Trigonal AgAu6Mg5 from first principles

This crystal was derived from AgCu6In5 (P3m1; itself made from Cu by substitution) by replacing Cu by Au, then replacing In by Mg.

VASP relaxed the cell in PBEsol, with PBE PAW potentials (Mg, Ag, Au), a 450 eV cutoff, Gaussian smearing of 0.1 eV.

Computing times, on virtual CPUs of a shared Intel Xeon server
Method | k-points | One run
PBEsol (VASP) | 13×13×1 | 2.5 min on 1 CPU
One run is the wall time to compute the 12-atom cell from scratch, at fixed geometry with those k-points, plus any analysis of its bands, orbitals and charges, which differs between methods.

The density of states is a broadened average over interpolated bands, and can be 20% or more from the value at the Fermi level itself.

Trigonal, P3m1 (No. 156), with a = 3.034 Å, c = 27.177 Å
Au 1b (1/3, 2/3, 0.0361), 1b (1/3, 2/3, 0.3823), 1c (2/3, 1/3, 0.4681), 1c (2/3, 1/3, 0.6234), 1b (1/3, 2/3, 0.7092), 1c (2/3, 1/3, 0.9517)
Ag 1b (1/3, 2/3, 0.8687)
Mg 1c (2/3, 1/3, 0.1134), 1b (1/3, 2/3, 0.2092), 1c (2/3, 1/3, 0.3049), 1b (1/3, 2/3, 0.5458), 1c (2/3, 1/3, 0.7872)

Formation energy (eV/atom): PBEsol gives −0.172
Volume per atom (Å³): PBEsol gives 18.05
Density of states within 0.4 eV of E_F (states/eV per atom): PBEsol gives 0.32

It has no band gap in PBEsol, and the states at the Fermi level are mainly Au d and Au s. Local-orbital PBEsol in the program CP2K has no result, as it failed a test of convergence. The machine-learned potential PET-MAD-S 1.6 has no result, as it relaxes the parent to another structure.